Orthorhombic Cu5CoO4 from first principles

The starting structure is that of Li5CoO4 (Aea2), with Li replaced by Cu.

VASP relaxed the atoms and the lattice in PBE+U, with PBE PAW potentials (O, Co, Cu), a 520 eV cutoff, Gaussian smearing of 0.05 eV, U = 3.32 eV on Co d and 5×3×3 k-points along the computed cell's own vectors. r2SCAN was run once at that geometry, with no U, from the same starting spins. The spins are collinear and spin–orbit coupling is left out, so no moment has an orbital part. An atom's moment is the part within a sphere round it, so the atoms' moments needn't add up to the cell's. In a test, such moments on V to Ni lay typically 0.2 to 0.4 μB from measured ordered moments. In a test, a search of spin orders like the one below ended with antiparallel spins for three in four known antiferromagnets, and with parallel ones for seven in eight ferromagnets.

Computing times, on virtual CPUs of a shared Intel Xeon server
Method | k-points | Work | Runs | Total CPU time
PBE+U (VASP) | 5×3×3 | 1 cell of 20 atoms, relaxed | 14 | 6.2 h
r2SCAN (VASP) | 5×3×3 | 1 cell of 20 atoms, fixed geometry | 1 | 38 min
A total includes any relaxation, mostly from another method's geometry, and further runs for band edges, spin states, other properties or references, whose cells and meshes can differ.

A machine-learned potential finds that the relaxed structure, once disturbed, distorts and gains about 47 meV per atom or more. The atoms moved far, or the cell changed much in shape, as it relaxed. So its bonds may not be those of the starting structure. In a metal, r2SCAN tends to overstate moments. The PBE+U formation energy is against the pure elements, each relaxed by the same method but with no U on Co. It includes the fitted corrections of Wang et al. (2021) that the Materials Project uses: −0.687 eV for each O and −1.638 eV for each Co. In a test on known compounds, such values lay typically 0.05 eV per atom from measured enthalpies, and over 0.18 in one case of ten. It doesn't show whether the crystal is stable against other compounds.

Net spin moment of the 20-atom cell: PBE+U gives 5.34 μB, r2SCAN gives 7.98 μB
Formation energy: PBE+U gives −0.677 eV/atom
Volume: PBE+U gives 12.49 Å³ per atom

In PBE+U the state given has parallel spins, and no gap or one of under 0.1 eV. Its spins started with sizes of 0.6 μB on Co and 1 μB on Cu. The crystal was first relaxed from a start with parallel spins, and one other pattern of signs was then tried at that geometry. The first state is the one given. The other had antiparallel spins that cancel, and lay 2 meV per atom of Co above it. So small a difference leaves the true order open. The relaxation kept the symmetry of the atoms and their starting spins. Any distortions of under 0.02 Å were then averaged out. r2SCAN reached another spin state than PBE+U did.

The crystal is orthorhombic, Aea2 (No. 41), with a = 4.709 Å, b = 10.290 Å, c = 10.314 Å. These and the sites are of the conventional cell, and the computed one has 20 atoms.

Element | Site | Position | Spin moment in PBE+U (μB) | Spin moment in r2SCAN (μB)
O | 8b | 0.2004, 0.1176, 0.1279 | 0.03 | 0.12
O | 8b | 0.3130, 0.3535, 0.3527 | 0.03 | 0.15
Co | 4a | 0, 0, 0.2620 | 2.63 | 2.63
Cu | 8b | 0.4889, 0.1812, 0.2461 | −0.04 | 0.20
Cu | 8b | 0.0619, 0.3702, 0.4909 | −0.01 | 0.10
Cu | 4a | 0, 0, 0.5865 | −0.03 | 0.17